Ga4Se3S (P63mc)

The starting structure is a calculated one, made by putting other elements into a structure from the Materials Project or the Crystallography Open Database and relaxing it with the learned potential PET-OMat.

How was it computed?
The geometry is from r2SCAN+D3(BJ) (VASP, 450 eV cutoff) under symmetry constraints. Single-point runs followed with the hybrid HSE06+D3(BJ) (VASP). Values from rev-vdW-DF2 (VASP) follow a separate relaxation.

Computing times, on virtual CPUs of a shared AMD EPYC server
Method | k-points | One run
r2SCAN+D3(BJ) (VASP) | 7×7×1 | not given
r2SCAN+D3(BJ) (GPAW) | 7×7×1 | 3.8 min on 2 CPUs
rev-vdW-DF2 (VASP) | 7×7×1 | not given
r2SCAN (GPAW) | 7×7×1 | 3.7 min on 2 CPUs
M06-2X (VASP) | 4×4×1 | not given
HSE06+D3(BJ) (VASP) | 4×4×1 | not given
One run is the wall time to compute the 16-atom cell from scratch, at fixed geometry with those k-points, plus any analysis of its bands, orbitals and charges, which differs between methods.

The formation energy's elemental references include the S8 molecule.

Where are the atoms?
The crystal is hexagonal (P63mc). Its primitive cell in extended XYZ format, in Å:
16
Lattice="3.2139 1.8556 0 -3.2139 1.8556 0 0 0 31.8443" pbc="T T T"
S -1.071 1.856 3.317
S 1.071 1.856 19.239
Ga 0 0 31.722
Ga 0 0 15.8
Ga 0 0 2.31
Ga 0 0 18.232
Ga -1.071 1.856 7.699
Ga 1.071 1.856 23.621
Ga -1.071 1.856 10.127
Ga 1.071 1.856 26.049
Se 0 0 6.526
Se 0 0 22.448
Se 0 0 11.305
Se 0 0 27.227
Se -1.071 1.856 30.547
Se 1.071 1.856 14.624

What is known of its stability?
At 0 K, the machine-learned potential MACE-MPA-0+D3(BJ) finds no imaginary vibration in a supercell of 64 atoms.

What does the calculation predict?
Method | Band gap (eV) | Formation energy (eV/atom) | Volume per atom (Å³) | Harmonic-mean electron mass (m_e)
r2SCAN+D3(BJ) | 1.55 | −0.707 | 23.74 | n/a
HSE06+D3(BJ) | 1.98 | n/a | n/a | n/a
rev-vdW-DF2 | 0.82 | −0.600 | 24.16 | 0.125

In r2SCAN+D3(BJ) the gap is direct. M06-2X typically makes a semiconductor's gap 2.3 eV too wide. The hybrid M06-2X in the program VASP disagrees on the band gap, giving 4.11 eV.